Relaxed structures: In2Al4As3Sb3

In In2Al4As3Sb3, one As atom in 6 (next to 3 Al and 1 In) was replaced by P, S or Sn. All runs used one cell of 24 atoms, in which the atoms and the lattice relaxed.

In2Al4As3Sb3 (P1), relaxed in r2SCAN:
24
Lattice="-2.4795 -4.2833 7.0011 2.479 -4.2833 -7.0012 11.1357 2.1422 -0.0074" pbc="T T T"
As 9.757 -4.283 -4.377
As 6.211 -2.142 -4.43
Sb 2.617 -4.282 -4.329
Al 8.581 -2.142 -3.658
Al 5.147 -4.284 -3.539
In 12.271 -4.282 -3.439
In 12.271 0.002 -3.439
Sb 8.553 -2.141 -0.956
Sb 4.941 -4.284 -0.853
Sb 4.941 -0.001 -0.853
As 1.355 -6.424 -0.828
As 1.355 -2.14 -0.828
In 0.064 -4.282 -0.076
Al 3.645 -6.426 0.054
Al 7.4 -4.283 0.134
Al 3.645 -2.142 0.054
Al 7.4 0 0.134
As 7.277 -4.283 2.624
As 3.732 -2.142 2.571
Sb 0.138 -4.282 2.672
Al 6.101 -2.142 3.343
Al 2.667 -4.284 3.463
Sb 6.074 -2.141 6.045
In -2.415 -4.282 6.925

In2Al4As3Sb3 (P1), relaxed in PBEsol:
24
Lattice="-2.4738 -4.2717 6.9823 2.4732 -4.2716 -6.9825 11.0921 2.1366 -0.0136" pbc="T T T"
As 9.727 -4.271 -4.363
As 6.187 -2.137 -4.423
Sb 2.61 -4.27 -4.318
Al 8.553 -2.136 -3.654
Al 5.134 -4.272 -3.529
In 12.228 -4.269 -3.436
In 12.228 0.002 -3.436
Sb 8.515 -2.135 -0.962
Sb 4.922 -4.273 -0.853
Sb 4.922 -0.002 -0.853
As 1.341 -6.406 -0.828
As 1.341 -2.134 -0.828
In 0.058 -4.27 -0.076
Al 3.629 -6.409 0.049
Al 3.629 -2.137 0.049
Al 7.374 -4.271 0.134
Al 7.375 0 0.134
As 7.253 -4.271 2.619
As 3.714 -2.137 2.56
Sb 0.137 -4.27 2.664
Al 6.079 -2.136 3.328
Al 2.661 -4.272 3.453
Sb 6.041 -2.135 6.02
In -2.416 -4.27 6.906

In2Al4As3Sb3 (P1), relaxed in HISS:
24
Lattice="-2.465 -4.2594 6.9618 2.4643 -4.2615 -6.9633 11.0793 2.1311 -0.0038" pbc="T T T"
As 6.175 -2.132 -4.403
Sb 2.594 -4.26 -4.307
As 9.713 -4.26 -4.349
Al 8.537 -2.13 -3.633
Al 5.113 -4.262 -3.517
In 12.208 -4.259 -3.421
In 12.209 0.001 -3.42
Sb 8.519 -2.129 -0.944
As 1.34 -6.39 -0.83
Sb 4.917 -4.262 -0.846
As 1.34 -2.13 -0.83
Sb 4.917 -0.001 -0.846
In 0.068 -4.26 -0.075
Al 3.625 -6.392 0.051
Al 7.365 -4.26 0.133
Al 3.625 -2.131 0.052
Al 7.365 0.001 0.134
As 7.249 -4.259 2.614
As 3.711 -2.13 2.56
Sb 0.129 -4.259 2.655
Al 6.072 -2.129 3.33
Al 2.648 -4.261 3.445
Sb 6.054 -2.128 6.018
In -2.396 -4.259 6.887

In2Al4As3Sb3 (P1), relaxed in HSE06:
24
Lattice="-2.4762 -4.2807 6.9957 2.4755 -4.2814 -6.9964 11.1313 2.1415 -0.0035" pbc="T T T"
As 9.755 -4.28 -4.371
As 6.205 -2.141 -4.424
Sb 2.614 -4.28 -4.326
Al 8.576 -2.14 -3.651
Al 5.14 -4.282 -3.532
In 12.267 -4.279 -3.436
In 12.267 0.002 -3.436
Sb 8.551 -2.14 -0.951
Sb 4.939 -4.282 -0.85
As 1.35 -6.42 -0.831
As 1.351 -2.139 -0.83
Sb 4.939 -0.001 -0.85
In 0.065 -4.28 -0.075
Al 3.644 -6.422 0.054
Al 7.395 -4.28 0.133
Al 3.644 -2.141 0.054
Al 7.396 0.001 0.134
As 7.279 -4.28 2.626
As 3.729 -2.141 2.573
Sb 0.138 -4.28 2.67
Al 6.1 -2.14 3.345
Al 2.665 -4.281 3.464
Sb 6.075 -2.139 6.045
In -2.411 -4.279 6.921

P substituting for As (next to 3 Al and 1 In) in In2Al4As3Sb3 (P1), 1 in 6, relaxed in r2SCAN:
24
Lattice="-2.4717 -4.269 6.9793 2.4713 -4.2689 -6.9794 11.1067 2.135 -0.0054" pbc="T T T"
P 9.718 -4.269 -4.368
As 6.197 -2.144 -4.421
Sb 2.596 -4.28 -4.312
Al 8.576 -2.179 -3.659
Al 5.126 -4.275 -3.526
In 12.173 -4.27 -3.459
In 12.239 0.004 -3.428
As 1.343 -6.402 -0.851
Sb 8.53 -2.129 -0.948
Sb 4.933 -4.27 -0.848
As 1.353 -2.134 -0.824
Sb 4.94 -0.001 -0.84
In 0.066 -4.271 -0.07
Al 3.628 -6.405 0.042
Al 7.389 -4.269 0.141
Al 3.636 -2.135 0.054
Al 7.378 0.001 0.189
As 7.257 -4.269 2.623
As 3.739 -2.127 2.564
Sb 0.142 -4.257 2.675
Al 6.111 -2.09 3.323
Al 2.681 -4.264 3.459
Sb 6.059 -2.139 6.031
In -2.406 -4.264 6.904

P substituting for As (next to 3 Al and 1 In) in In2Al4As3Sb3 (P1), 1 in 6, relaxed in PBEsol:
24
Lattice="-2.4661 -4.2572 6.9602 2.4655 -4.257 -6.9603 11.0622 2.1293 -0.012" pbc="T T T"
P 9.69 -4.257 -4.355
As 6.174 -2.138 -4.416
Sb 2.589 -4.269 -4.302
Al 8.55 -2.175 -3.656
Al 5.114 -4.263 -3.517
In 12.128 -4.259 -3.459
In 12.198 0.004 -3.425
Sb 8.489 -2.122 -0.955
As 1.327 -6.383 -0.854
Sb 4.913 -4.258 -0.847
As 1.336 -2.127 -0.823
Sb 4.92 -0.002 -0.839
In 0.057 -4.259 -0.069
Al 3.61 -6.387 0.036
Al 3.618 -2.13 0.049
Al 7.363 -4.257 0.142
Al 7.351 0.001 0.191
As 7.233 -4.257 2.619
As 3.724 -2.12 2.552
Sb 0.144 -4.244 2.668
Al 6.092 -2.082 3.307
Al 2.678 -4.252 3.45
Sb 6.023 -2.134 6.005
In -2.409 -4.251 6.884

P substituting for As (next to 3 Al and 1 In) in In2Al4As3Sb3 (P1), 1 in 6, relaxed in HISS:
24
Lattice="-2.4576 -4.2451 6.9401 2.4571 -4.2469 -6.9415 11.0493 2.1237 -0.0028" pbc="T T T"
As 6.163 -2.133 -4.396
Sb 2.574 -4.258 -4.292
P 9.678 -4.246 -4.34
Al 8.534 -2.167 -3.635
Al 5.094 -4.252 -3.507
In 12.112 -4.248 -3.439
In 12.18 0.003 -3.409
As 1.325 -6.368 -0.851
Sb 8.492 -2.118 -0.938
Sb 4.907 -4.247 -0.843
As 1.336 -2.123 -0.824
Sb 4.914 -0.001 -0.833
In 0.066 -4.248 -0.069
Al 3.606 -6.37 0.039
Al 7.351 -4.246 0.14
Al 3.615 -2.124 0.051
Al 7.342 0.001 0.189
As 7.231 -4.244 2.613
As 3.72 -2.115 2.552
Sb 0.135 -4.232 2.657
Al 6.084 -2.077 3.308
Al 2.664 -4.241 3.441
Sb 6.035 -2.126 6.002
In -2.392 -4.241 6.866

P substituting for As (next to 3 Al and 1 In) in In2Al4As3Sb3 (P1), 1 in 6, relaxed in HSE06:
24
Lattice="-2.4685 -4.266 6.9734 2.4678 -4.2667 -6.974 11.101 2.134 -0.0019" pbc="T T T"
P 9.717 -4.266 -4.362
As 6.191 -2.143 -4.416
Sb 2.592 -4.278 -4.31
Al 8.572 -2.179 -3.652
Al 5.119 -4.272 -3.52
In 12.167 -4.268 -3.456
In 12.235 0.004 -3.426
As 1.337 -6.398 -0.854
Sb 8.526 -2.128 -0.943
Sb 4.93 -4.267 -0.845
As 1.347 -2.133 -0.826
Sb 4.937 -0.001 -0.836
In 0.065 -4.269 -0.069
Al 3.626 -6.401 0.041
Al 7.383 -4.266 0.14
Al 3.634 -2.134 0.054
Al 7.373 0.001 0.191
As 7.258 -4.265 2.624
As 3.737 -2.125 2.565
Sb 0.143 -4.253 2.672
Al 6.111 -2.086 3.324
Al 2.68 -4.262 3.46
Sb 6.058 -2.137 6.03
In -2.404 -4.261 6.899

S substituting for As (next to 3 Al and 1 In) in In2Al4As3Sb3 (P1), 1 in 6, relaxed in r2SCAN:
24
Lattice="-2.4538 -4.3009 6.9704 2.4576 -4.3078 -6.9734 11.1471 2.1473 0.0352" pbc="T T T"
S 9.674 -4.316 -4.38
As 6.211 -2.166 -4.387
Sb 2.614 -4.281 -4.304
Al 8.571 -2.15 -3.637
Al 5.158 -4.308 -3.511
In 1.216 -6.472 -3.404
In 12.251 -0.009 -3.375
Sb 8.566 -2.158 -0.916
As 1.34 -6.454 -0.798
Sb 4.934 -4.307 -0.838
As 1.356 -2.151 -0.81
Sb 4.929 0.004 -0.826
In 0.067 -4.292 -0.061
Al 3.644 -6.451 0.071
Al 7.395 -4.307 0.146
Al 3.649 -2.156 0.064
Al 7.375 -0.006 0.169
As 7.296 -4.302 2.632
As 3.748 -2.137 2.575
Sb 0.189 -4.343 2.683
Al 6.11 -2.16 3.328
Al 2.742 -4.302 3.463
Sb 6.103 -2.149 6.049
In -2.394 -4.31 6.897

S substituting for As (next to 3 Al and 1 In) in In2Al4As3Sb3 (P1), 1 in 6, relaxed in PBEsol:
24
Lattice="-2.4533 -4.2965 6.9493 2.4573 -4.3007 -6.9505 11.0812 2.144 0.0121" pbc="T T T"
S 9.659 -4.307 -4.357
As 6.17 -2.17 -4.389
Sb 2.603 -4.269 -4.298
Al 8.535 -2.152 -3.643
Al 5.14 -4.306 -3.502
In 1.215 -6.462 -3.416
In 12.189 -0.008 -3.381
Sb 8.505 -2.155 -0.931
As 1.31 -6.444 -0.82
Sb 4.902 -4.304 -0.841
As 1.336 -2.149 -0.806
Sb 4.898 0.004 -0.825
In 0.061 -4.288 -0.06
Al 3.609 -6.442 0.052
Al 7.356 -4.302 0.14
Al 3.627 -2.156 0.054
Al 7.341 -0.005 0.166
As 7.252 -4.297 2.62
As 3.722 -2.131 2.556
Sb 0.188 -4.341 2.678
Al 6.081 -2.151 3.305
Al 2.742 -4.294 3.454
Sb 6.044 -2.146 6.013
In -2.398 -4.303 6.866

S substituting for As (next to 3 Al and 1 In) in In2Al4As3Sb3 (P1), 1 in 6, relaxed in HSE06:
24
Lattice="-2.4636 -4.3077 6.9545 2.4518 -4.3021 -6.9552 11.1419 2.1677 0.0282" pbc="T T T"
S 9.684 -4.307 -4.355
As 6.211 -2.147 -4.37
Sb 2.602 -4.276 -4.302
Al 8.591 -2.128 -3.643
Al 5.135 -4.295 -3.504
In 12.33 -4.281 -3.371
In 12.257 0.028 -3.382
Sb 8.542 -2.136 -0.922
As 1.318 -6.454 -0.798
Sb 4.928 -4.305 -0.828
As 1.346 -2.157 -0.814
Sb 4.925 0.011 -0.82
In 0.043 -4.293 -0.069
Al 3.625 -6.446 0.073
Al 7.395 -4.299 0.143
Al 3.644 -2.152 0.065
Al 7.367 0.006 0.181
As 7.295 -4.296 2.629
As 3.744 -2.139 2.576
Sb 0.162 -4.321 2.672
Al 6.124 -2.16 3.309
Al 2.71 -4.294 3.458
Sb 6.083 -2.16 6.029
In -2.41 -4.318 6.868

Sn substituting for As (next to 3 Al and 1 In) in In2Al4As3Sb3 (P1), 1 in 6, relaxed in r2SCAN:
24
Lattice="-2.4643 -4.3015 6.9867 2.4615 -4.3332 -7.0072 11.2564 2.1623 0.0661" pbc="T T T"
As 6.246 -2.134 -4.37
Sb 2.673 -4.323 -4.308
Sn 9.857 -4.315 -4.283
Al 8.61 -2.065 -3.629
Al 5.209 -4.31 -3.523
In 12.375 -0.013 -3.382
In 12.424 -4.305 -3.306
Sb 8.662 -2.169 -0.925
As 1.413 -6.475 -0.764
Sb 4.997 -4.318 -0.827
As 1.368 -2.164 -0.832
Sb 4.958 0 -0.848
In 0.057 -4.318 -0.091
Al 7.452 -0.011 0.047
Al 3.707 -6.47 0.105
Al 3.676 -2.166 0.07
Al 7.471 -4.315 0.153
As 3.744 -2.182 2.599
Sb 0.142 -4.304 2.668
As 7.385 -4.31 2.653
Al 6.129 -2.251 3.343
Al 2.653 -4.323 3.446
Sb 6.203 -2.131 6.073
In -2.394 -4.308 6.92

Sn substituting for As (next to 3 Al and 1 In) in In2Al4As3Sb3 (P1), 1 in 6, relaxed in PBEsol:
24
Lattice="-2.4557 -4.286 6.9585 2.4517 -4.3236 -6.9829 11.2175 2.1575 0.0679" pbc="T T T"
As 6.223 -2.127 -4.353
Sb 2.669 -4.311 -4.296
Sn 9.826 -4.302 -4.254
Al 8.583 -2.057 -3.621
Al 5.2 -4.299 -3.51
In 12.34 -0.012 -3.371
In 12.386 -4.287 -3.289
Sb 8.627 -2.161 -0.929
As 1.397 -6.458 -0.759
Sb 4.978 -4.307 -0.824
As 1.355 -2.159 -0.832
Sb 4.942 0 -0.842
In 0.045 -4.305 -0.097
Al 3.691 -6.453 0.103
Al 7.448 -4.303 0.15
Al 3.659 -2.159 0.065
Al 7.43 -0.011 0.063
As 7.375 -4.295 2.645
As 3.728 -2.175 2.587
Sb 0.138 -4.285 2.654
Al 6.11 -2.244 3.323
Al 2.642 -4.309 3.433
Sb 6.177 -2.125 6.041
In -2.397 -4.296 6.887

Sn substituting for As (next to 3 Al and 1 In) in In2Al4As3Sb3 (P1), 1 in 6, relaxed in HSE06:
24
Lattice="-2.4668 -4.3109 6.999 2.4609 -4.3114 -7.0013 11.2554 2.1631 0.0595" pbc="T T T"
As 6.245 -2.122 -4.37
Sb 2.674 -4.306 -4.307
Sn 9.865 -4.308 -4.27
Al 8.61 -2.049 -3.63
Al 5.206 -4.295 -3.513
In 1.18 -6.447 -3.357
In 12.373 -0.001 -3.385
Sb 8.66 -2.162 -0.92
As 1.407 -6.465 -0.753
Sb 4.994 -4.31 -0.82
As 1.364 -2.158 -0.832
Sb 4.957 0 -0.85
In 0.055 -4.308 -0.084
Al 7.447 0.003 0.048
Al 3.704 -6.459 0.117
Al 3.674 -2.161 0.074
Al 7.465 -4.307 0.158
As 3.74 -2.185 2.603
Sb 0.142 -4.311 2.673
As 7.386 -4.306 2.661
Al 6.123 -2.249 3.357
Al 2.648 -4.321 3.46
Sb 6.198 -2.142 6.079
In -2.401 -4.314 6.93
